Relaxed structures: In

The outermost plane of In on both faces of a (001) film of In was replaced by Mo, Sb or W. The film has 7 atoms in its cell. They relaxed, at the in-plane lattice that an earlier step gave it.

A (001) film of In, about 13 Å thick, relaxed in PBE (GPAW):
7
Lattice="3.815 0 0 0 3.815 0 0 0 24.4306" pbc="T T F"
In 1.907 1.907 6.644
In 0 0 8.448
In 1.907 1.907 10.335
In 0 0 12.215
In 1.907 1.907 14.095
In 0 0 15.982
In 1.907 1.907 17.787

A (001) film of In, about 13 Å thick, with Mo for the outermost In, spin-polarized, relaxed in PBE (GPAW):
7
Lattice="3.815 0 0 0 3.815 0 0 0 24.3187" pbc="T T F"
Mo 1.907 1.907 7.507
In 0 0 7.818
In 1.907 1.907 10.237
In 0 0 12.159
In 1.907 1.907 14.082
In 0 0 16.501
Mo 1.907 1.907 16.812

A (001) film of In, about 13 Å thick, with Sb for the outermost In, relaxed in PBE (GPAW):
7
Lattice="3.815 0 0 0 3.815 0 0 0 24.3187" pbc="T T F"
Sb 1.907 1.907 6.762
In 0 0 8.262
In 1.907 1.907 10.101
In 0 0 12.159
In 1.907 1.907 14.218
In 0 0 16.056
Sb 1.907 1.907 17.557

A (001) film of In, about 13 Å thick, with W for the outermost In, relaxed in PBE (GPAW):
7
Lattice="3.815 0 0 0 3.815 0 0 0 24.3187" pbc="T T F"
In 0 0 7.166
W 1.907 1.907 7.542
In 1.907 1.907 10.237
In 0 0 12.159
In 1.907 1.907 14.082
W 1.907 1.907 16.776
In 0 0 17.152
